Relaxed structures: Ga4AlAs5

One point defect at a time was put into Ga4AlAs5: Ga vacancy (site 1 of 4); As vacancy (site 2 of 5); As vacancy (site 5 of 5). The perfect cell has 30 atoms. Its lattice was held, and the atoms relaxed.

A neutral Ga vacancy (site 1 of 4) in Ga4AlAs5 (Cm), 30-atom cell, relaxed in PBE (GPAW):
29
Lattice="-6.7559 -6.1154 0.0021 -6.7559 6.1154 0.0021 4.916 0 -8.6824" pbc="T T T"
As -6.398 0 -8.291
As 0.629 -2.029 -8.241
As 0.629 2.029 -8.241
Ga -5.572 -1.989 -6.98
Ga -5.572 1.989 -6.98
Ga 1.323 0 -6.92
As -9.688 0 -6.746
As -3.082 -2.031 -6.514
As -3.082 2.031 -6.514
Ga -2.487 -4.148 -5.262
Ga -2.487 4.148 -5.262
Ga -2.438 0 -5.199
As -6.772 -2.046 -4.763
As -6.772 2.046 -4.763
As 0.04 0 -4.747
Al -6.157 0 -3.481
Al -6.157 -4.073 -3.412
Al -6.157 4.073 -3.412
As -3.68 -4.089 -3.044
As -3.691 0 -3.024
As -3.68 4.089 -3.044
Ga -2.998 -2.033 -1.717
Ga -9.877 0 -1.667
Ga -2.998 2.033 -1.717
As -7.382 0 -1.304
As -7.3 -4.209 -1.198
As -7.3 4.209 -1.198
Ga -6.76 -2.076 -0.009
Ga -6.76 2.076 -0.009

A neutral As vacancy (site 2 of 5) in Ga4AlAs5 (Cm), 30-atom cell, spin-polarized, relaxed in PBE (GPAW):
29
Lattice="-6.7559 -6.1154 0.0021 -6.7559 6.1154 0.0021 4.916 0 -8.6824" pbc="T T T"
As 0.766 -2.038 -8.405
As -6.153 0.006 -8.225
As 0.603 2.033 -8.227
Ga -5.521 -2.038 -6.933
Ga 1.196 -0.072 -6.934
Ga -5.56 2.11 -6.932
As -3.027 -2.038 -6.525
As 3.663 -0.031 -6.539
As -3.093 2.07 -6.537
Ga -2.455 -4.106 -5.219
Ga -2.455 0.029 -5.219
Ga -2.543 4.077 -5.154
As -6.789 -2.038 -4.748
As -0.008 -0.015 -4.712
As -6.764 2.054 -4.71
Al -6.123 -4.058 -3.465
Al -6.123 -0.019 -3.465
Al -6.449 4.077 -3.248
As -3.655 -4.055 -3.034
As -3.655 -0.022 -3.034
As -3.883 4.077 -2.974
Ga -2.537 -2.038 -1.88
Ga -9.86 -0.005 -1.74
Ga -3.104 2.044 -1.742
As -7.381 -4.085 -1.323
As -7.381 0.008 -1.323
Ga -6.668 -2.038 -0.019
Ga -6.771 2.087 -0.044
Ga -6.771 6.067 -0.044

A neutral As vacancy (site 5 of 5) in Ga4AlAs5 (Cm), 30-atom cell, relaxed in PBE (GPAW):
29
Lattice="-6.7559 -6.1154 0.0021 -6.7559 6.1154 0.0021 4.916 0 -8.6824" pbc="T T T"
Ga -1.836 -1.979 -8.628
As 0.611 -2.044 -8.276
As -6.097 -0.019 -8.257
As 0.545 2.006 -8.244
Ga -5.494 -2.078 -6.944
Ga 1.144 -0.044 -6.894
Ga -5.513 2.048 -6.937
As -3.054 -2.066 -6.45
As 3.662 -0.011 -6.513
As -3.061 2.018 -6.51
Ga -2.396 -4.142 -5.173
Ga -2.417 4.076 -5.234
Ga -2.822 -0.005 -4.966
As -6.687 -2.063 -4.749
As -0.2 -0.046 -4.737
As -6.643 1.932 -4.704
Al -6.147 -4.158 -3.524
Al -5.657 -0.129 -3.501
Al -6.205 4.058 -3.469
As -3.718 4.101 -3.08
As -3.705 -4.07 -3.047
Ga -3.332 -1.785 -1.939
Ga -9.74 0.024 -1.754
Ga -2.975 2.308 -1.562
As -7.224 -0.019 -1.425
As -7.543 4.116 -1.369
As -7.306 -4.08 -1.298
Ga -6.846 2.049 -0.07
Ga -6.759 6.061 -0.012
